Relaxed structures: Ca2Pt3InAl4

In Ca2Pt3InAl4, one In atom in 4 was replaced by Zn or Hg. All runs used one cell of 40 atoms, in which the atoms and the lattice relaxed.

Ca2Pt3InAl4 (P-4m2), relaxed in PBEsol (our DFT code):
{"group": "P-4m2", "cell": {"a": 4.21, "c": 10.88}, "sites": [["Al", "1c", 0.5, 0.5, 0.5], ["Al", "1d", 0, 0, 0.5], ["Al", "2g", 0, 0.5, 0.8524], ["Ca", "2g", 0, 0.5, 0.258], ["In", "1b", 0.5, 0.5, 0], ["Pt", "1a", 0, 0, 0], ["Pt", "2g", 0, 0.5, 0.6267]]}

Ca2Pt3InAl4 (P-4m2), relaxed in BEEF-vdW (VASP):
{"group": "P-4m2", "cell": {"a": 4.294, "c": 10.977}, "sites": [["Al", "1c", 0.5, 0.5, 0.5], ["Al", "1d", 0, 0, 0.5], ["Al", "2g", 0, 0.5, 0.8521], ["Ca", "2g", 0, 0.5, 0.2578], ["In", "1b", 0.5, 0.5, 0], ["Pt", "1a", 0, 0, 0], ["Pt", "2g", 0, 0.5, 0.6257]]}

Ca2Pt3InAl4 (P-4m2), relaxed in r2SCAN+SOC (our DFT code):
{"group": "P-4m2", "cell": {"a": 4.241, "c": 10.841}, "sites": [["Al", "1c", 0.5, 0.5, 0.5], ["Al", "1d", 0, 0, 0.5], ["Al", "2g", 0, 0.5, 0.8524], ["Ca", "2g", 0, 0.5, 0.2581], ["In", "1b", 0.5, 0.5, 0], ["Pt", "1a", 0, 0, 0], ["Pt", "2g", 0, 0.5, 0.6256]]}

Ca2Pt3InAl4 (P-4m2), relaxed in HSE06 (our DFT code):
{"group": "P-4m2", "cell": {"a": 4.255, "c": 10.848}, "sites": [["Al", "1c", 0.5, 0.5, 0.5], ["Al", "1d", 0, 0, 0.5], ["Al", "2g", 0, 0.5, 0.852], ["Ca", "2g", 0, 0.5, 0.2571], ["In", "1b", 0.5, 0.5, 0], ["Pt", "1a", 0, 0, 0], ["Pt", "2g", 0, 0.5, 0.6248]]}

Zn substituting for In in Ca2Pt3InAl4 (P-4m2), 1 in 4, relaxed in r2SCAN (our DFT code):
{"group": "I-4m2", "cell": {"a": 8.477, "c": 21.547}, "sites": [["Al", "2c", 0, 0.5, 0.25], ["Al", "2d", 0, 0.5, 0.75], ["Al", "4e", 0, 0, 0.2488], ["Al", "8h", 0.2486, 0.2514, 0.25], ["Al", "8i", 0, 0.2365, 0.0696], ["Al", "8i", 0, 0.2503, 0.5737], ["Ca", "8i", 0, 0.2511, 0.872], ["Ca", "8i", 0, 0.2535, 0.3723], ["In", "2b", 0, 0, 0.5], ["In", "4f", 0, 0.5, 0.001], ["Pt", "8g", 0.2493, 0.2493, 0], ["Pt", "8i", 0, 0.2485, 0.6876], ["Pt", "8i", 0, 0.2504, 0.1851], ["Zn", "2a", 0, 0, 0]]}

Zn substituting for In in Ca2Pt3InAl4 (P-4m2), 1 in 4, relaxed in PBEsol (our DFT code):
{"group": "I-4m2", "cell": {"a": 8.401, "c": 21.616}, "sites": [["Al", "2c", 0, 0.5, 0.25], ["Al", "2d", 0, 0.5, 0.75], ["Al", "4e", 0, 0, 0.2488], ["Al", "8h", 0.2486, 0.2514, 0.25], ["Al", "8i", 0, 0.2356, 0.07], ["Al", "8i", 0, 0.2506, 0.5737], ["Ca", "8i", 0, 0.2515, 0.8715], ["Ca", "8i", 0, 0.2534, 0.3721], ["In", "2b", 0, 0, 0.5], ["In", "4f", 0, 0.5, 0.0015], ["Pt", "8g", 0.2491, 0.2491, 0], ["Pt", "8i", 0, 0.2484, 0.687], ["Pt", "8i", 0, 0.2505, 0.1846], ["Zn", "2a", 0, 0, 0]]}

Zn substituting for In in Ca2Pt3InAl4 (P-4m2), 1 in 4, relaxed in BEEF-vdW (VASP):
{"group": "I-4m2", "cell": {"a": 8.571, "c": 21.802}, "sites": [["Al", "2c", 0, 0.5, 0.25], ["Al", "2d", 0, 0.5, 0.75], ["Al", "4e", 0, 0, 0.2488], ["Al", "8h", 0.2486, 0.2514, 0.25], ["Al", "8i", 0, 0.2362, 0.07], ["Al", "8i", 0, 0.2505, 0.5738], ["Ca", "8i", 0, 0.2512, 0.8719], ["Ca", "8i", 0, 0.2532, 0.372], ["In", "2b", 0, 0, 0.5], ["In", "4f", 0, 0.5, 0.0014], ["Pt", "8g", 0.249, 0.249, 0], ["Pt", "8i", 0, 0.2485, 0.6875], ["Pt", "8i", 0, 0.2505, 0.185], ["Zn", "2a", 0, 0, 0]]}

Zn substituting for In in Ca2Pt3InAl4 (P-4m2), 1 in 4, relaxed in r2SCAN+SOC (our DFT code):
{"group": "I-4m2", "cell": {"a": 8.456, "c": 21.574}, "sites": [["Al", "2c", 0, 0.5, 0.25], ["Al", "2d", 0, 0.5, 0.75], ["Al", "4e", 0, 0, 0.2488], ["Al", "8h", 0.2486, 0.2514, 0.25], ["Al", "8i", 0, 0.2366, 0.0699], ["Al", "8i", 0, 0.2503, 0.5738], ["Ca", "8i", 0, 0.2512, 0.8716], ["Ca", "8i", 0, 0.2534, 0.372], ["In", "2b", 0, 0, 0.5], ["In", "4f", 0, 0.5, 0.001], ["Pt", "8g", 0.2491, 0.2491, 0], ["Pt", "8i", 0, 0.2485, 0.6875], ["Pt", "8i", 0, 0.2504, 0.1851], ["Zn", "2a", 0, 0, 0]]}

Zn substituting for In in Ca2Pt3InAl4 (P-4m2), 1 in 4, relaxed in HSE06 (our DFT code):
{"group": "I-4m2", "cell": {"a": 8.492, "c": 21.568}, "sites": [["Al", "2c", 0, 0.5, 0.25], ["Al", "2d", 0, 0.5, 0.75], ["Al", "4e", 0, 0, 0.2487], ["Al", "8h", 0.2486, 0.2514, 0.25], ["Al", "8i", 0, 0.2378, 0.07], ["Al", "8i", 0, 0.2502, 0.574], ["Ca", "8i", 0, 0.2512, 0.8721], ["Ca", "8i", 0, 0.2531, 0.3724], ["In", "2b", 0, 0, 0.5], ["In", "4f", 0, 0.5, 0.0007], ["Pt", "8g", 0.2494, 0.2494, 0], ["Pt", "8i", 0, 0.2483, 0.688], ["Pt", "8i", 0, 0.2505, 0.1854], ["Zn", "2a", 0, 0, 0]]}

Hg substituting for In in Ca2Pt3InAl4 (P-4m2), 1 in 4, relaxed in r2SCAN (our DFT code):
{"group": "I-4m2", "cell": {"a": 8.523, "c": 21.519}, "sites": [["Al", "2c", 0, 0.5, 0.25], ["Al", "2d", 0, 0.5, 0.75], ["Al", "4e", 0, 0, 0.2489], ["Al", "8h", 0.2487, 0.2513, 0.25], ["Al", "8i", 0, 0.245, 0.071], ["Al", "8i", 0, 0.2497, 0.5742], ["Ca", "8i", 0, 0.251, 0.8715], ["Ca", "8i", 0, 0.2521, 0.3718], ["Hg", "2a", 0, 0, 0], ["In", "2b", 0, 0, 0.5], ["In", "4f", 0, 0.5, 0.5005], ["Pt", "8g", 0.2458, 0.2458, 0.5], ["Pt", "8i", 0, 0.2488, 0.6881], ["Pt", "8i", 0, 0.2503, 0.1859]]}

Hg substituting for In in Ca2Pt3InAl4 (P-4m2), 1 in 4, relaxed in PBEsol (our DFT code):
{"group": "I-4m2", "cell": {"a": 8.448, "c": 21.584}, "sites": [["Al", "2c", 0, 0.5, 0.25], ["Al", "2d", 0, 0.5, 0.75], ["Al", "4e", 0, 0, 0.2489], ["Al", "8h", 0.2488, 0.2512, 0.25], ["Al", "8i", 0, 0.2449, 0.0713], ["Al", "8i", 0, 0.2497, 0.5742], ["Ca", "8i", 0, 0.2513, 0.8711], ["Ca", "8i", 0, 0.252, 0.3716], ["Hg", "2a", 0, 0, 0], ["In", "2b", 0, 0, 0.5], ["In", "4f", 0, 0.5, 0.5003], ["Pt", "8g", 0.2463, 0.2463, 0.5], ["Pt", "8i", 0, 0.2488, 0.6875], ["Pt", "8i", 0, 0.2504, 0.1854]]}

Hg substituting for In in Ca2Pt3InAl4 (P-4m2), 1 in 4, relaxed in BEEF-vdW (VASP):
{"group": "I-4m2", "cell": {"a": 8.623, "c": 21.77}, "sites": [["Al", "2c", 0, 0.5, 0.25], ["Al", "2d", 0, 0.5, 0.75], ["Al", "4e", 0, 0, 0.2488], ["Al", "8h", 0.2487, 0.2513, 0.25], ["Al", "8i", 0, 0.2463, 0.0713], ["Al", "8i", 0, 0.2495, 0.5744], ["Ca", "8i", 0, 0.2512, 0.8713], ["Ca", "8i", 0, 0.2518, 0.3715], ["Hg", "2a", 0, 0, 0], ["In", "2b", 0, 0, 0.5], ["In", "4f", 0, 0.5, 0.5007], ["Pt", "8g", 0.2454, 0.2454, 0.5], ["Pt", "8i", 0, 0.2488, 0.6881], ["Pt", "8i", 0, 0.2504, 0.1859]]}

Hg substituting for In in Ca2Pt3InAl4 (P-4m2), 1 in 4, relaxed in r2SCAN+SOC (our DFT code):
{"group": "I-4m2", "cell": {"a": 8.504, "c": 21.527}, "sites": [["Al", "2c", 0, 0.5, 0.25], ["Al", "2d", 0, 0.5, 0.75], ["Al", "4e", 0, 0, 0.2489], ["Al", "8h", 0.2487, 0.2513, 0.25], ["Al", "8i", 0, 0.2445, 0.071], ["Al", "8i", 0, 0.2498, 0.5743], ["Ca", "8i", 0, 0.2509, 0.8712], ["Ca", "8i", 0, 0.2522, 0.3715], ["Hg", "2a", 0, 0, 0], ["In", "2b", 0, 0, 0.5], ["In", "4f", 0, 0.5, 0.5003], ["Pt", "8g", 0.246, 0.246, 0.5], ["Pt", "8i", 0, 0.2488, 0.688], ["Pt", "8i", 0, 0.2503, 0.1858]]}

Hg substituting for In in Ca2Pt3InAl4 (P-4m2), 1 in 4, relaxed in HSE06 (our DFT code):
{"group": "I-4m2", "cell": {"a": 8.536, "c": 21.533}, "sites": [["Al", "2c", 0, 0.5, 0.25], ["Al", "2d", 0, 0.5, 0.75], ["Al", "4e", 0, 0, 0.2488], ["Al", "8h", 0.2487, 0.2513, 0.25], ["Al", "8i", 0, 0.2453, 0.0713], ["Al", "8i", 0, 0.2497, 0.5744], ["Ca", "8i", 0, 0.2512, 0.8716], ["Ca", "8i", 0, 0.252, 0.372], ["Hg", "2a", 0, 0, 0], ["In", "2b", 0, 0, 0.5], ["In", "4f", 0, 0.5, 0.5005], ["Pt", "8g", 0.2458, 0.2458, 0.5], ["Pt", "8i", 0, 0.2487, 0.6885], ["Pt", "8i", 0, 0.2503, 0.1862]]}
